Crystal record: ScNb3Re2 (Imm2)

The starting structure is that of ZrMo2 (Fd-3m), with Mo replaced by equal parts of Nb and Re and Zr replaced by equal parts of Sc and Nb in one ordered arrangement.

How was it computed?
The DFT code relaxed the cell in PBE, with the DFT code's soft PAW datasets, plane waves to 420 eV, Gaussian smearing of 0.1 eV. A copy was also relaxed with the machine-learned potential PET-OMAD-S and r2SCAN.

Computing times, on virtual CPUs of a shared Intel Xeon (Granite Rapids) server
Method | k-points | One run
PBE | 9×9×9 | 4.7 min on 1 CPU
r2SCAN | 9×9×9 | 3.3 min on 1 CPU
PET-OMAD-S | n/a | under 1 s on 1 CPU
One run is the wall time to compute the 6-atom cell from scratch, at fixed geometry with those k-points, plus any analysis of its bands, orbitals and charges, which differs between methods.

The density of states is a broadened average over interpolated bands, and can be 20% or more from the value at the Fermi level itself.

Where are the atoms?
The crystal is orthorhombic, Imm2 (No. 44), with a = 5.301 Å, b = 5.476 Å, c = 7.525 Å. Its sites are Sc 2a (0, 0, 0.747); Nb 2b (1/2, 0, 0.006), 4d (0, 0.250, 0.124); Re 4c (0.250, 0, 0.374).

What does the calculation predict?
Formation energy (eV/atom): PBE gives −0.139, PET-OMAD-S gives −0.080, r2SCAN gives −0.177
Volume per atom (Å³): PBE gives 18.20, PET-OMAD-S gives 17.66, r2SCAN gives 18.04
Bulk modulus (GPa): PET-OMAD-S gives 188
Density of states within 0.4 eV of E_F (states/eV per atom): PBE gives 0.58, r2SCAN gives 0.50

It has no band gap in PBE, and the states at the Fermi level are mainly Nb d and Re d.

What is known of its stability?
At 0 K, PET-OMAD-S finds no imaginary vibration in a supercell of 48 atoms.